Relaxed structures: MgZn5O6

A uniaxial stress strained MgZn5O6 along [100]. Positive strain is tensile. Indices refer to the conventional cell of the ordered crystal (P-4m2). On the cubic axes of the simpler crystal in which Mg and Zn aren't told apart, [100] is of the type <110>. The atoms and the rest of the lattice relaxed, so that the only stress is the imposed one.

MgZn5O6 (P-4m2), relaxed in PBE (Quantum ESPRESSO):
{"group": "P-4m2", "cell": {"a": 3.273, "c": 13.808}, "sites": [["Mg", "1c", 0.5, 0.5, 0.5], ["O", "2g", 0, 0.5, 0.0836], ["O", "2g", 0, 0.5, 0.4185], ["O", "2g", 0, 0.5, 0.7492], ["Zn", "1a", 0, 0, 0], ["Zn", "2e", 0, 0, 0.3344], ["Zn", "2f", 0.5, 0.5, 0.1673]]}

MgZn5O6 (P-4m2), -1.5% uniaxial strain along [100], relaxed in PBE (Quantum ESPRESSO):
{"group": "Pmm2", "cell": {"a": 3.224, "b": 3.268, "c": 13.972}, "sites": [["Mg", "1d", 0.5, 0.5, 0.5004], ["O", "1b", 0, 0.5, 0.0831], ["O", "1b", 0, 0.5, 0.418], ["O", "1b", 0, 0.5, 0.7488], ["O", "1c", 0.5, 0, 0.2503], ["O", "1c", 0.5, 0, 0.5811], ["O", "1c", 0.5, 0, 0.9159], ["Zn", "1a", 0, 0, 0.0005], ["Zn", "1a", 0, 0, 0.3349], ["Zn", "1a", 0, 0, 0.666], ["Zn", "1d", 0.5, 0.5, 0.1677], ["Zn", "1d", 0.5, 0.5, 0.8333]]}

MgZn5O6 (P-4m2), -0.75% uniaxial strain along [100], relaxed in PBE (Quantum ESPRESSO):
{"group": "Pmm2", "cell": {"a": 3.248, "b": 3.27, "c": 13.891}, "sites": [["Mg", "1d", 0.5, 0.5, 0.5002], ["O", "1b", 0, 0.5, 0.0834], ["O", "1b", 0, 0.5, 0.4182], ["O", "1b", 0, 0.5, 0.749], ["O", "1c", 0.5, 0, 0.2505], ["O", "1c", 0.5, 0, 0.5813], ["O", "1c", 0.5, 0, 0.9161], ["Zn", "1a", 0, 0, 0.0002], ["Zn", "1a", 0, 0, 0.3347], ["Zn", "1a", 0, 0, 0.6658], ["Zn", "1d", 0.5, 0.5, 0.1675], ["Zn", "1d", 0.5, 0.5, 0.833]]}

MgZn5O6 (P-4m2), +0.75% uniaxial strain along [100], relaxed in PBE (Quantum ESPRESSO):
{"group": "Pmm2", "cell": {"a": 3.276, "b": 3.297, "c": 13.724}, "sites": [["Mg", "1d", 0.5, 0.5, 0.5002], ["O", "1b", 0, 0.5, 0.0834], ["O", "1b", 0, 0.5, 0.4182], ["O", "1b", 0, 0.5, 0.749], ["O", "1c", 0.5, 0, 0.2505], ["O", "1c", 0.5, 0, 0.5813], ["O", "1c", 0.5, 0, 0.9161], ["Zn", "1a", 0, 0, 0.0002], ["Zn", "1a", 0, 0, 0.3347], ["Zn", "1a", 0, 0, 0.6658], ["Zn", "1d", 0.5, 0.5, 0.1675], ["Zn", "1d", 0.5, 0.5, 0.833]]}

MgZn5O6 (P-4m2), +1.5% uniaxial strain along [100], relaxed in PBE (Quantum ESPRESSO):
{"group": "Pmm2", "cell": {"a": 3.279, "b": 3.322, "c": 13.638}, "sites": [["Mg", "1d", 0.5, 0.5, 0.5004], ["O", "1b", 0, 0.5, 0.0832], ["O", "1b", 0, 0.5, 0.418], ["O", "1b", 0, 0.5, 0.7487], ["O", "1c", 0.5, 0, 0.2503], ["O", "1c", 0.5, 0, 0.5811], ["O", "1c", 0.5, 0, 0.9159], ["Zn", "1a", 0, 0, 0.0005], ["Zn", "1a", 0, 0, 0.3349], ["Zn", "1a", 0, 0, 0.666], ["Zn", "1d", 0.5, 0.5, 0.1678], ["Zn", "1d", 0.5, 0.5, 0.8332]]}

MgZn5O6 (P-4m2), +1.5% uniaxial strain along [100], other dimensions held, relaxed in PBE (Quantum ESPRESSO):
{"group": "Pmm2", "cell": {"a": 3.273, "b": 3.322, "c": 13.808}, "sites": [["Mg", "1d", 0.5, 0.5, 0.5004], ["O", "1b", 0, 0.5, 0.0831], ["O", "1b", 0, 0.5, 0.4179], ["O", "1b", 0, 0.5, 0.7488], ["O", "1c", 0.5, 0, 0.2502], ["O", "1c", 0.5, 0, 0.5812], ["O", "1c", 0.5, 0, 0.9159], ["Zn", "1a", 0, 0, 0.0005], ["Zn", "1a", 0, 0, 0.3349], ["Zn", "1a", 0, 0, 0.6662], ["Zn", "1d", 0.5, 0.5, 0.1677], ["Zn", "1d", 0.5, 0.5, 0.8333]]}
